Relaxed structures: BiSbTe3

In a sheet of BiSbTe3, one Sb atom in 4 was replaced by Ti or Cd. All runs used one cell of 20 atoms, in which the atoms and the in-plane lattice relaxed.

Ti substituting for Sb in a sheet of BiSbTe3, 1 in 4, spin-polarized, relaxed in PBEsol (GPAW):
20
Lattice="0 -8.5369 0 7.3826 4.2685 0 0 0 20.4585" pbc="T T F"
Te 0.682 -1.067 6.478
Te 0.913 -5.336 6.708
Te 4.128 -3.422 6.737
Te 4.128 1.288 6.737
Sb 3.079 -1.067 8.142
Bi 6.767 -3.181 8.195
Bi 6.767 1.047 8.195
Ti 3.079 -5.336 8.489
Te 1.953 -7.384 10.103
Te 1.953 -3.287 10.103
Te 5.38 -5.336 10.153
Te 5.484 -1.067 10.239
Bi 0.623 -5.336 12.126
Sb 4.304 -3.222 12.199
Bi 0.608 -1.067 12.208
Sb 4.304 1.088 12.199
Te 3.138 -5.336 13.918
Te 6.702 -3.208 13.892
Te 3.132 -1.067 13.871
Te 6.702 1.074 13.892

Cd substituting for Sb in a sheet of BiSbTe3, 1 in 4, relaxed in PBEsol (GPAW):
20
Lattice="0 -8.5286 0 7.3832 4.2643 0 0 0 20.4585" pbc="T T F"
Te 0.575 -5.33 6.534
Te 0.714 -1.066 6.537
Te 4.256 -3.131 6.603
Te 4.256 0.999 6.603
Cd 3.04 -5.33 7.973
Bi 6.766 -3.175 8.25
Bi 6.766 1.043 8.25
Sb 3.092 -1.066 8.263
Te 1.943 -7.358 10.205
Te 1.943 -3.302 10.205
Te 5.394 -5.33 10.271
Te 5.509 -1.066 10.292
Bi 0.613 -1.066 12.048
Bi 0.621 -5.33 12.26
Sb 4.315 -3.215 12.266
Sb 4.315 1.083 12.266
Te 6.732 -3.261 13.933
Te 3.093 -1.066 13.917
Te 6.732 1.129 13.933
Te 3.157 -5.33 13.979
